Relaxed structures: Pt2SSe3

In Pt2SSe3, one Pt atom in 8 (next to 3 S and 3 Se) was replaced by Fe or Sb. All runs used one cell of 24 atoms, in which the atoms and the lattice relaxed.

Pt2SSe3 (P3m1), relaxed in r2SCAN+rVV10 (VASP):
{"group": "P3m1", "cell": {"a": 3.686, "c": 10.524}, "sites": [["Pt", "1b", "1/3", "2/3", 0.5066], ["Pt", "1b", "1/3", "2/3", 0.9896], ["S", "1a", 0, 0, 0.8774], ["Se", "1a", 0, 0, 0.3805], ["Se", "1c", "2/3", "1/3", 0.1137], ["Se", "1c", "2/3", "1/3", 0.6322]]}

Fe substituting for Pt (next to 3 S and 3 Se) in Pt2SSe3 (P3m1), 1 in 8, spin-polarized, relaxed in r2SCAN+rVV10 (VASP):
{"group": "P3m1", "cell": {"a": 7.36, "c": 10.183}, "sites": [["Fe", "1a", 0, 0, 0.0138], ["Pt", "1a", 0, 0, 0.4938], ["Pt", "3d", 0.0001, 0.5001, 0.4937], ["Pt", "3d", 0.0001, 0.5001, 0.0101], ["S", "1b", "1/3", "2/3", 0.1239], ["S", "3d", 0.323, 0.1615, 0.1217], ["Se", "1b", "1/3", "2/3", 0.6243], ["Se", "1c", "2/3", "1/3", 0.3634], ["Se", "1c", "2/3", "1/3", 0.8835], ["Se", "3d", 0.1612, 0.3224, 0.8857], ["Se", "3d", 0.1666, 0.3333, 0.3641], ["Se", "3d", 0.3335, 0.1667, 0.6238]]}

Fe substituting for Pt (next to 3 S and 3 Se) in Pt2SSe3 (P3m1), 1 in 8, spin-polarized, relaxed in rev-vdW-DF2 (VASP):
{"group": "P3m1", "cell": {"a": 7.408, "c": 9.875}, "sites": [["Fe", "1a", 0, 0, 0.0118], ["Pt", "1a", 0, 0, 0.4951], ["Pt", "3d", 0.0002, 0.5001, 0.495], ["Pt", "3d", 0.0006, 0.5003, 0.0094], ["S", "1b", "1/3", "2/3", 0.1266], ["S", "3d", 0.3173, 0.1586, 0.124], ["Se", "1b", "1/3", "2/3", 0.6303], ["Se", "1c", "2/3", "1/3", 0.3593], ["Se", "1c", "2/3", "1/3", 0.8789], ["Se", "3d", 0.1594, 0.3188, 0.8808], ["Se", "3d", 0.1665, 0.3331, 0.3602], ["Se", "3d", 0.3333, 0.1666, 0.6299]]}

Sb substituting for Pt (next to 3 S and 3 Se) in Pt2SSe3 (P3m1), 1 in 8, relaxed in r2SCAN+rVV10 (VASP):
{"group": "P3m1", "cell": {"a": 7.396, "c": 10.75}, "sites": [["Pt", "1a", 0, 0, 0.4944], ["Pt", "3d", 0.0001, 0.5, 0.494], ["Pt", "3d", 0.5007, 0.0015, 0.0092], ["S", "1b", "1/3", "2/3", 0.1209], ["S", "3d", 0.3588, 0.1794, 0.1295], ["Sb", "1a", 0, 0, 0.015], ["Se", "1b", "1/3", "2/3", 0.6169], ["Se", "1c", "2/3", "1/3", 0.3721], ["Se", "1c", "2/3", "1/3", 0.8836], ["Se", "3d", 0.1667, 0.3334, 0.3713], ["Se", "3d", 0.1765, 0.353, 0.8778], ["Se", "3d", 0.334, 0.167, 0.6173]]}

Sb substituting for Pt (next to 3 S and 3 Se) in Pt2SSe3 (P3m1), 1 in 8, relaxed in rev-vdW-DF2 (VASP) (doubtful: it relaxed to a cell whose proportions differ from the given one's by over 8%):
{"group": "P3m1", "cell": {"a": 7.512, "c": 10.063}, "sites": [["Pt", "1a", 0, 0, 0.4948], ["Pt", "3d", 0.0003, 0.5001, 0.4944], ["Pt", "3d", 0.5008, 0.0016, 0.0092], ["S", "1b", "1/3", "2/3", 0.127], ["S", "3d", 0.362, 0.181, 0.137], ["Sb", "1a", 0, 0, 0.0161], ["Se", "1b", "1/3", "2/3", 0.6249], ["Se", "1c", "2/3", "1/3", 0.3651], ["Se", "1c", "2/3", "1/3", 0.8762], ["Se", "3d", 0.167, 0.334, 0.3644], ["Se", "3d", 0.1768, 0.3537, 0.8691], ["Se", "3d", 0.3345, 0.1673, 0.6247]]}
